Relaxed structures: N3Cl

Hydrostatic pressure was applied to N3Cl. The atoms and the lattice relaxed at each pressure.

N3Cl (Cmc21), relaxed in HSE06+D3 (VASP):
{"group": "Cmc2_1", "cell": {"a": 5.777, "b": 11.755, "c": 4.37}, "sites": [["Cl", "4a", 0, 0.3893, 0.5357], ["N", "4a", 0, 0.0962, 0.4876], ["N", "4a", 0, 0.1823, 0.6023], ["N", "4a", 0, 0.2696, 0.7617]]}

N3Cl (Cmc21), relaxed in rev-vdW-DF2 (VASP):
{"group": "Cmc2_1", "cell": {"a": 5.611, "b": 11.588, "c": 4.139}, "sites": [["Cl", "4a", 0, 0.3956, 0.5334], ["N", "4a", 0, 0.0941, 0.4768], ["N", "4a", 0, 0.1824, 0.601], ["N", "4a", 0, 0.2702, 0.7762]]}

N3Cl (Cmc21), relaxed in r2SCAN+D3(BJ) (VASP):
{"group": "Cmc2_1", "cell": {"a": 5.511, "b": 11.589, "c": 4.151}, "sites": [["Cl", "4a", 0, 0.3936, 0.5332], ["N", "4a", 0, 0.0938, 0.4796], ["N", "4a", 0, 0.1819, 0.6009], ["N", "4a", 0, 0.2698, 0.7737]]}

N3Cl (Cmc21), relaxed in vdW-DF (SIESTA):
{"group": "Cmc2_1", "cell": {"a": 5.791, "b": 11.889, "c": 4.36}, "sites": [["Cl", "4a", 0, 0.3932, 0.5282], ["N", "4a", 0, 0.0918, 0.4834], ["N", "4a", 0, 0.1807, 0.6006], ["N", "4a", 0, 0.2687, 0.7751]]}

N3Cl (Cmc21), at 1 GPa, relaxed in HSE06+D3 (VASP):
{"group": "Cmc2_1", "cell": {"a": 5.614, "b": 11.522, "c": 4.132}, "sites": [["Cl", "4a", 0, 0.3923, 0.5365], ["N", "4a", 0, 0.0938, 0.4774], ["N", "4a", 0, 0.1812, 0.6012], ["N", "4a", 0, 0.2695, 0.7723]]}

N3Cl (Cmc21), at 1 GPa, relaxed in rev-vdW-DF2 (VASP):
{"group": "Cmc2_1", "cell": {"a": 5.46, "b": 11.433, "c": 3.982}, "sites": [["Cl", "4a", 0, 0.3972, 0.5324], ["N", "4a", 0, 0.0921, 0.4705], ["N", "4a", 0, 0.1813, 0.6006], ["N", "4a", 0, 0.2699, 0.7838]]}

N3Cl (Cmc21), at 1 GPa, relaxed in r2SCAN+D3(BJ) (VASP):
{"group": "Cmc2_1", "cell": {"a": 5.4, "b": 11.439, "c": 3.994}, "sites": [["Cl", "4a", 0, 0.3952, 0.5328], ["N", "4a", 0, 0.0919, 0.473], ["N", "4a", 0, 0.1808, 0.6002], ["N", "4a", 0, 0.2695, 0.7812]]}

N3Cl (Cmc21), at 1 GPa, relaxed in vdW-DF (SIESTA):
{"group": "Cmc2_1", "cell": {"a": 5.643, "b": 11.746, "c": 4.178}, "sites": [["Cl", "4a", 0, 0.3948, 0.5299], ["N", "4a", 0, 0.0903, 0.4747], ["N", "4a", 0, 0.1798, 0.599], ["N", "4a", 0, 0.2681, 0.7837]]}

N3Cl (Cmc21), at 2 GPa, relaxed in HSE06+D3 (VASP):
{"group": "Cmc2_1", "cell": {"a": 5.484, "b": 11.382, "c": 4.016}, "sites": [["Cl", "4a", 0, 0.3939, 0.5354], ["N", "4a", 0, 0.0921, 0.4734], ["N", "4a", 0, 0.1804, 0.601], ["N", "4a", 0, 0.2697, 0.7774]]}

N3Cl (Cmc21), at 2 GPa, relaxed in rev-vdW-DF2 (VASP):
{"group": "Cmc2_1", "cell": {"a": 5.358, "b": 11.329, "c": 3.885}, "sites": [["Cl", "4a", 0, 0.3983, 0.5317], ["N", "4a", 0, 0.0907, 0.4664], ["N", "4a", 0, 0.1806, 0.6003], ["N", "4a", 0, 0.2698, 0.7888]]}

N3Cl (Cmc21), at 2 GPa, relaxed in r2SCAN+D3(BJ) (VASP):
{"group": "Cmc2_1", "cell": {"a": 5.318, "b": 11.34, "c": 3.895}, "sites": [["Cl", "4a", 0, 0.3962, 0.5324], ["N", "4a", 0, 0.0906, 0.4689], ["N", "4a", 0, 0.1801, 0.5999], ["N", "4a", 0, 0.2693, 0.7862]]}

N3Cl (Cmc21), at 2 GPa, relaxed in vdW-DF (SIESTA):
{"group": "Cmc2_1", "cell": {"a": 5.54, "b": 11.647, "c": 4.06}, "sites": [["Cl", "4a", 0, 0.396, 0.5299], ["N", "4a", 0, 0.0895, 0.4695], ["N", "4a", 0, 0.1795, 0.5985], ["N", "4a", 0, 0.2681, 0.7895]]}

N3Cl (Cmc21), at 4 GPa, relaxed in HSE06+D3 (VASP):
{"group": "Cmc2_1", "cell": {"a": 5.314, "b": 11.214, "c": 3.856}, "sites": [["Cl", "4a", 0, 0.3959, 0.5347], ["N", "4a", 0, 0.0901, 0.467], ["N", "4a", 0, 0.1795, 0.6004], ["N", "4a", 0, 0.2698, 0.7852]]}

N3Cl (Cmc21), at 4 GPa, relaxed in rev-vdW-DF2 (VASP):
{"group": "Cmc2_1", "cell": {"a": 5.217, "b": 11.191, "c": 3.754}, "sites": [["Cl", "4a", 0, 0.3997, 0.5304], ["N", "4a", 0, 0.0888, 0.4612], ["N", "4a", 0, 0.1796, 0.6], ["N", "4a", 0, 0.2696, 0.7957]]}

N3Cl (Cmc21), at 4 GPa, relaxed in r2SCAN+D3(BJ) (VASP):
{"group": "Cmc2_1", "cell": {"a": 5.197, "b": 11.201, "c": 3.766}, "sites": [["Cl", "4a", 0, 0.3976, 0.5318], ["N", "4a", 0, 0.0887, 0.4632], ["N", "4a", 0, 0.1792, 0.5994], ["N", "4a", 0, 0.2692, 0.7929]]}

N3Cl (Cmc21), at 4 GPa, relaxed in vdW-DF (SIESTA):
{"group": "Cmc2_1", "cell": {"a": 5.387, "b": 11.489, "c": 3.912}, "sites": [["Cl", "4a", 0, 0.398, 0.5288], ["N", "4a", 0, 0.088, 0.4637], ["N", "4a", 0, 0.179, 0.598], ["N", "4a", 0, 0.2685, 0.7968]]}
